Trigonal Ni3Pd6Sn2Bi from first principles

Ni3Pd6Sn2Bi was modelled from Ni3Cu6Sn2Bi (P3m1; itself made from Cu3Sn by substitution) by replacing Cu by Pd.

How was it computed?
The DFT code relaxed the cell in r2SCAN, with the DFT code's soft PAW datasets, plane waves to 500 eV, Gaussian smearing of 0.1 eV. A copy was also relaxed with the hybrid HSE06.

Computing times, on virtual CPUs of a shared AMD EPYC server
Method | k-points | One run
r2SCAN | 9×9×3 | 1.8 min on 1 CPU
r2SCAN (second run) | 9×9×3 | 66 s on 1 CPU
HSE03 | 9×9×3 | 70 s on 12 CPUs
HSE06 | 9×9×3 | 88 s on 12 CPUs
One run is the wall time to compute the 12-atom cell from scratch, at fixed geometry with those k-points, plus any analysis of its bands, orbitals and charges, which differs between methods.

A machine-learned potential finds that this structure, once disturbed, distorts and gains at least 27 meV per atom. The properties listed below are for a state with no moment on Ni. HSE06 tends to make a metal's bands too wide and its moments too large, so a GGA is often nearer to measurement. The density of states is a broadened average over interpolated bands, and can be 20% or more from the value at the Fermi level itself.

Where are the atoms?
data_Ni3Pd6Sn2Bi
_symmetry_space_group_name_H-M 'P3m1'
_symmetry_Int_Tables_number 156
_cell_length_a 4.422
_cell_length_b 4.422
_cell_length_c 10.937
_cell_angle_alpha 90
_cell_angle_beta 90
_cell_angle_gamma 120
loop_
_atom_site_label
_atom_site_fract_x
_atom_site_fract_y
_atom_site_fract_z
Ni1 0 0 0.4989
Ni2 0.6667 0.3333 0.0862
Ni3 0.3333 0.6667 0.4239
Pd1 0 0 0.736
Pd2 0 0 0.2705
Pd3 0.6667 0.3333 0.8286
Pd4 0.6667 0.3333 0.5697
Pd5 0.3333 0.6667 0.1743
Pd6 0.3333 0.6667 0.912
Sn1 0.6667 0.3333 0.3307
Sn2 0.3333 0.6667 0.6582
Bi1 0 0 0.0111

What does the calculation predict?
Property | Method and value
Formation energy (eV/atom) | r2SCAN gives −0.202, HSE06 gives −0.364
Volume per atom (Å³) | r2SCAN gives 15.43, HSE06 gives 15.33
Density of states within 0.4 eV of E_F (states/eV per atom) | r2SCAN gives 0.63, HSE06 gives 0.40

It has no band gap in r2SCAN, and the states at the Fermi level are mainly Ni d and Pd d. It has none in HSE03 or HSE06 either.

What is known of its stability?
At 0 K, the machine-learned potential SevenNet-l3i5 finds it unstable against strain.